Relaxed structures: Mn2Ga5

In Mn2Ga5, one Mn atom in 12 was replaced by Cr, Ni or Cu. All runs used one cell of 42 atoms, in which the atoms and the lattice relaxed.

Cr substituting for Mn in Mn2Ga5 (P4/mbm), 1 in 12, spin-polarized, relaxed in r2SCAN:
{"group": "Amm2", "cell": {"a": 8.074, "b": 12.422, "c": 12.443}, "sites": [["Cr", "2a", 0, 0, 0.6782], ["Ga", "2b", 0.5, 0, 0.0003], ["Ga", "2b", 0.5, 0, 0.4997], ["Ga", "4c", 0.1663, 0, 0.5], ["Ga", "4c", 0.1667, 0, 0.0006], ["Ga", "4e", 0.5, 0.1143, 0.1789], ["Ga", "4e", 0.5, 0.1149, 0.8216], ["Ga", "4e", 0.5, 0.1788, 0.3854], ["Ga", "4e", 0.5, 0.1789, 0.6148], ["Ga", "8f", 0.166, 0.1138, 0.8208], ["Ga", "8f", 0.1661, 0.1779, 0.615], ["Ga", "8f", 0.1666, 0.1793, 0.3846], ["Ga", "8f", 0.1669, 0.1151, 0.1789], ["Mn", "2a", 0, 0, 0.3205], ["Mn", "4c", 0.3332, 0, 0.3213], ["Mn", "4c", 0.3367, 0, 0.6789], ["Mn", "4d", 0, 0.1791, 0.0003], ["Mn", "8f", 0.3329, 0.1793, 0.0001]]}

Cr substituting for Mn in Mn2Ga5 (P4/mbm), 1 in 12, spin-polarized, relaxed in PBEsol:
{"group": "Amm2", "cell": {"a": 7.966, "b": 12.237, "c": 12.24}, "sites": [["Cr", "2a", 0, 0, 0.6781], ["Ga", "2b", 0.5, 0, 0.0001], ["Ga", "2b", 0.5, 0, 0.4997], ["Ga", "4c", 0.1667, 0, 0.4997], ["Ga", "4c", 0.167, 0, 0.0005], ["Ga", "4e", 0.5, 0.1146, 0.1792], ["Ga", "4e", 0.5, 0.1154, 0.8212], ["Ga", "4e", 0.5, 0.1791, 0.3852], ["Ga", "4e", 0.5, 0.1796, 0.6148], ["Ga", "8f", 0.1665, 0.1787, 0.6149], ["Ga", "8f", 0.1667, 0.1794, 0.3848], ["Ga", "8f", 0.1667, 0.1147, 0.8207], ["Ga", "8f", 0.1669, 0.1153, 0.1793], ["Mn", "2a", 0, 0, 0.3211], ["Mn", "4c", 0.333, 0, 0.3219], ["Mn", "4c", 0.3366, 0, 0.6784], ["Mn", "4d", 0, 0.1781, 0.0002], ["Mn", "8f", 0.3326, 0.1784, 0]]}

Ni substituting for Mn in Mn2Ga5 (P4/mbm), 1 in 12, spin-polarized, relaxed in r2SCAN:
{"group": "Amm2", "cell": {"a": 8.089, "b": 12.443, "c": 12.415}, "sites": [["Ga", "2b", 0.5, 0, 0.4998], ["Ga", "2b", 0.5, 0, 0], ["Ga", "4c", 0.1651, 0, 0.5025], ["Ga", "4c", 0.1667, 0, 0.9983], ["Ga", "4e", 0.5, 0.1149, 0.1786], ["Ga", "4e", 0.5, 0.1156, 0.8215], ["Ga", "4e", 0.5, 0.1786, 0.3849], ["Ga", "4e", 0.5, 0.1789, 0.6143], ["Ga", "8f", 0.1647, 0.1142, 0.8192], ["Ga", "8f", 0.1663, 0.1793, 0.6166], ["Ga", "8f", 0.1663, 0.1142, 0.1786], ["Ga", "8f", 0.1664, 0.1784, 0.3859], ["Mn", "2a", 0, 0, 0.3226], ["Mn", "4c", 0.3332, 0, 0.3208], ["Mn", "4c", 0.3361, 0, 0.6795], ["Mn", "4d", 0, 0.1798, 0.9995], ["Mn", "8f", 0.3347, 0.1789, 0.9997], ["Ni", "2a", 0, 0, 0.6777]]}

Ni substituting for Mn in Mn2Ga5 (P4/mbm), 1 in 12, spin-polarized, relaxed in PBEsol:
{"group": "Amm2", "cell": {"a": 7.944, "b": 12.23, "c": 12.207}, "sites": [["Ga", "2b", 0.5, 0, 0.0002], ["Ga", "2b", 0.5, 0, 0.4987], ["Ga", "4c", 0.1661, 0, 0.9982], ["Ga", "4c", 0.1668, 0, 0.5024], ["Ga", "4e", 0.5, 0.115, 0.821], ["Ga", "4e", 0.5, 0.1152, 0.1791], ["Ga", "4e", 0.5, 0.1794, 0.6137], ["Ga", "4e", 0.5, 0.1799, 0.3844], ["Ga", "8f", 0.166, 0.1145, 0.179], ["Ga", "8f", 0.1663, 0.1789, 0.3861], ["Ga", "8f", 0.1671, 0.1155, 0.8194], ["Ga", "8f", 0.1679, 0.1802, 0.6163], ["Mn", "2a", 0, 0, 0.3242], ["Mn", "4c", 0.333, 0, 0.3209], ["Mn", "4c", 0.3359, 0, 0.6777], ["Mn", "4d", 0, 0.1784, 0.9993], ["Mn", "8f", 0.3341, 0.1777, 0.0003], ["Ni", "2a", 0, 0, 0.679]]}

Cu substituting for Mn in Mn2Ga5 (P4/mbm), 1 in 12, spin-polarized, relaxed in r2SCAN:
{"group": "Amm2", "cell": {"a": 8.126, "b": 12.489, "c": 12.405}, "sites": [["Cu", "2a", 0, 0, 0.6804], ["Ga", "2b", 0.5, 0, 0.4997], ["Ga", "2b", 0.5, 0, 0.9995], ["Ga", "4c", 0.1664, 0, 0.5021], ["Ga", "4c", 0.1668, 0, 0.9974], ["Ga", "4e", 0.5, 0.1149, 0.1784], ["Ga", "4e", 0.5, 0.1158, 0.8216], ["Ga", "4e", 0.5, 0.1785, 0.385], ["Ga", "4e", 0.5, 0.1791, 0.6136], ["Ga", "8f", 0.1664, 0.1137, 0.1784], ["Ga", "8f", 0.1666, 0.1168, 0.82], ["Ga", "8f", 0.1667, 0.1776, 0.3863], ["Ga", "8f", 0.1684, 0.1809, 0.6163], ["Mn", "2a", 0, 0, 0.3228], ["Mn", "4c", 0.3337, 0, 0.3202], ["Mn", "4c", 0.3345, 0, 0.6799], ["Mn", "4d", 0, 0.1799, 0.9993], ["Mn", "8f", 0.3354, 0.1786, 0.9997]]}

Cu substituting for Mn in Mn2Ga5 (P4/mbm), 1 in 12, spin-polarized, relaxed in PBEsol:
{"group": "Amm2", "cell": {"a": 7.95, "b": 12.268, "c": 12.204}, "sites": [["Cu", "2a", 0, 0, 0.6819], ["Ga", "2b", 0.5, 0, 0.0001], ["Ga", "2b", 0.5, 0, 0.4995], ["Ga", "4c", 0.1661, 0, 0.9976], ["Ga", "4c", 0.1688, 0, 0.5014], ["Ga", "4e", 0.5, 0.1144, 0.8205], ["Ga", "4e", 0.5, 0.1154, 0.179], ["Ga", "4e", 0.5, 0.1793, 0.6135], ["Ga", "4e", 0.5, 0.18, 0.3846], ["Ga", "8f", 0.1662, 0.1136, 0.1788], ["Ga", "8f", 0.1667, 0.1781, 0.3863], ["Ga", "8f", 0.1696, 0.1182, 0.8207], ["Ga", "8f", 0.1698, 0.1821, 0.6154], ["Mn", "2a", 0, 0, 0.325], ["Mn", "4c", 0.3316, 0, 0.6777], ["Mn", "4c", 0.334, 0, 0.3207], ["Mn", "4d", 0, 0.1782, 0.9988], ["Mn", "8f", 0.3347, 0.1772, 0.0002]]}
